Computed properties of ScPt6Zn (P4/mmm)

The starting structure is a calculated one from the Alexandria database (agm005754973).

The geometry is from r2SCAN (500 eV cutoff) under symmetry constraints. Values from the hybrid HSE06 and PBEsol follow a separate relaxation.

Computing times, on virtual CPUs of a shared Intel Xeon server
Method | k-points | One run
r2SCAN | 10×10×5 | 1.9 min on 1 CPU
PBEsol | 10×10×5 | 46 s on 1 CPU
r2SCAN+SOC | 10×10×5 | 2.2 min on 2 CPUs
HSE06 | 8×8×4 | 83 s on 6 CPUs
One run is the wall time to compute the 8-atom cell from scratch, at fixed geometry with those k-points, plus any analysis of its bands, orbitals and charges, which differs between methods.

The resistivity is only the part that phonons cause in a perfect, ordered crystal, by the Boltzmann equation with harmonic phonons and no thermal expansion. In tests, half of 74 compounds measured 1.1 to 2 times r2SCAN's value, or 1.2 to 2.1 times PBEsol's, in part from their defects. A quarter measured more, carbides often several times as much, and a few about a third less than was computed. Spin-orbit coupling is left out, and can matter with Pt: in tests with Ta, W, Re, Ir and Pt, leaving it out put the resistivity 4 to 36% low. The mean over directions is the inverse of the mean conductivity, and is near a polycrystal's value. HSE06 tends to make a metal's bands too wide and its moments too large, so a GGA is often nearer to measurement.

Property | Method and value
Formation energy (eV/atom) | r2SCAN gives −0.761, HSE06 gives −0.845, PBEsol gives −0.709
Volume per atom (Å³) | r2SCAN gives 15.25, HSE06 gives 15.17, PBEsol gives 14.97
Resistivity from phonons at 300 K (mean over directions), in μΩ cm | r2SCAN gives 18.5, PBEsol gives 15.9
Bulk modulus (GPa) | PBEsol gives 236

It has no band gap in r2SCAN, and the states at the Fermi level are mainly Pt d. It has none in HSE06 either.

At 0 K, r2SCAN finds no imaginary vibration in a supercell of 144 atoms.

data_ScPt6Zn
_symmetry_space_group_name_H-M 'P4/mmm'
_symmetry_Int_Tables_number 123
_cell_length_a 3.947
_cell_length_b 3.947
_cell_length_c 7.829
_cell_angle_alpha 90
_cell_angle_beta 90
_cell_angle_gamma 90
loop_
_atom_site_label
_atom_site_fract_x
_atom_site_fract_y
_atom_site_fract_z
Sc1 0 0 0
Zn1 0 0 0.5
Pt1 0.5 0.5 0
Pt2 0.5 0.5 0.5
Pt3 0 0.5 0.2554